V3Ru2Ir (C2/m)

V3Ru2Ir was modelled from VIr (P4/mmm) by replacing 66.7% of the Ir by Co in an ordered pattern, then replacing Co by Ru.

We optimised the atoms and lattice with plane-wave r2SCAN in our DFT code, keeping the symmetry. We then ran RPA@r2SCAN (VASP) on the result. For comparison we relaxed it with the hybrid HSE06 (our DFT code) and PBEsol (our DFT code).

Computing times, on virtual CPUs of a shared AMD EPYC server
Method | k-points | One run
r2SCAN (our DFT code) | 11×11×8 | 1.9 min on 1 CPU
PBEsol (our DFT code) | 11×11×8 | 82 s on 1 CPU
OFR2 (VASP) | 11×11×8 | not given
r2SCAN (our DFT code, second run) | 11×11×8 | 58 s on 1 CPU
HSE06 (our DFT code) | 9×9×7 | 69 s on 6 CPUs
RPA@r2SCAN (VASP) | n/a | not given
One run is the wall time to compute the 6-atom cell from scratch, at fixed geometry with those k-points, plus any analysis of its bands, orbitals and charges, which differs between methods. The RPA's time for a cell covers about twenty starts of its program, on the primitive cell and several k-meshes, which count as one run.

A machine-learned potential finds that this structure, once disturbed, distorts and gains at least 57 meV per atom. The RPA's numerical error is about 5 meV per atom in a crystal with a clear gap and 15 in one without, or at times three times that, so it doesn't resolve smaller differences. HSE06 tends to make a metal's bands too wide and its moments too large, so a GGA is often nearer to measurement. The density of states is a broadened average over interpolated bands, and can be 20% or more from the value at the Fermi level itself.

The crystal is monoclinic, C2/m (No. 12), with a = 7.862 Å, b = 4.011 Å, c = 5.210 Å, β = 98.3°. Its sites are V 2a (0, 0, 0), 4i (0.325, 0, 0.660); Ru 4i (0.347, 0, 0.159); Ir 2c (0, 0, 1/2).

At 0 K, r2SCAN finds it unstable, with imaginary vibration at the zone centre (down to 51i cm⁻¹), though PBEsol finds no imaginary vibration at the zone centre.

Property | Method and value
Formation energy (eV/atom) | r2SCAN gives −0.325, HSE06 gives −0.379, PBEsol gives −0.264, RPA@r2SCAN gives −0.328
Volume per atom (Å³) | r2SCAN gives 13.55, HSE06 gives 13.38, PBEsol gives 13.33
Bulk modulus (GPa) | PBEsol gives 276
Density of states at E_F (states/eV per atom) | r2SCAN gives 1.27, HSE06 gives 0.75, PBEsol gives 1.37
Shear modulus (GPa) | PBEsol gives 75
Debye temperature from elasticity (K) | PBEsol gives 365

It has no band gap in r2SCAN, and the states at the Fermi level are mainly V d. It has none in HSE06 either.